Relaxed structures: BaMn2Bi2

Biaxial strain was applied to BaMn2Bi2 in the (100) plane. Positive strain is tensile. Indices refer to the conventional cell of the ordered crystal (I4/mmm). The atoms and the rest of the lattice relaxed, so that the only stress is the imposed one.

BaMn2Bi2 (I4/mmm), spin-polarized, relaxed in PBEsol (VASP):
{"group": "I4/mmm", "cell": {"a": 4.389, "c": 14.153}, "sites": [["Ba", "2a", 0, 0, 0], ["Bi", "4e", 0, 0, 0.3672], ["Mn", "4d", 0, 0.5, 0.25]]}

BaMn2Bi2 (I4/mmm), +1.2% biaxial strain in the (100) plane, spin-polarized, relaxed in PBEsol (VASP):
{"group": "Immm", "cell": {"a": 4.351, "b": 4.441, "c": 14.324}, "sites": [["Ba", "2a", 0, 0, 0], ["Bi", "4i", 0, 0, 0.3666], ["Mn", "4j", 0, 0.5, 0.2518]]}

BaMn2Bi2 (I4/mmm), +2.4% biaxial strain in the (100) plane, spin-polarized, relaxed in PBEsol (VASP):
{"group": "Immm", "cell": {"a": 4.317, "b": 4.494, "c": 14.494}, "sites": [["Ba", "2a", 0, 0, 0], ["Bi", "4i", 0, 0, 0.3659], ["Mn", "4j", 0, 0.5, 0.2534]]}

BaMn2Bi2 (I4/mmm), +3.6% biaxial strain in the (100) plane, spin-polarized, relaxed in PBEsol (VASP):
{"group": "Immm", "cell": {"a": 4.283, "b": 4.546, "c": 14.664}, "sites": [["Ba", "2c", 0, 0, 0.5], ["Bi", "4i", 0, 0, 0.1348], ["Mn", "4j", 0, 0.5, 0.2451]]}

BaMn2Bi2 (I4/mmm), +3.6% biaxial strain in the (100) plane, other dimensions held, spin-polarized, relaxed in PBEsol (VASP):
{"group": "Immm", "cell": {"a": 4.388, "b": 4.546, "c": 14.664}, "sites": [["Ba", "2d", 0, 0.5, 0], ["Bi", "4j", 0, 0.5, 0.3645], ["Mn", "4i", 0, 0, 0.2529]]}
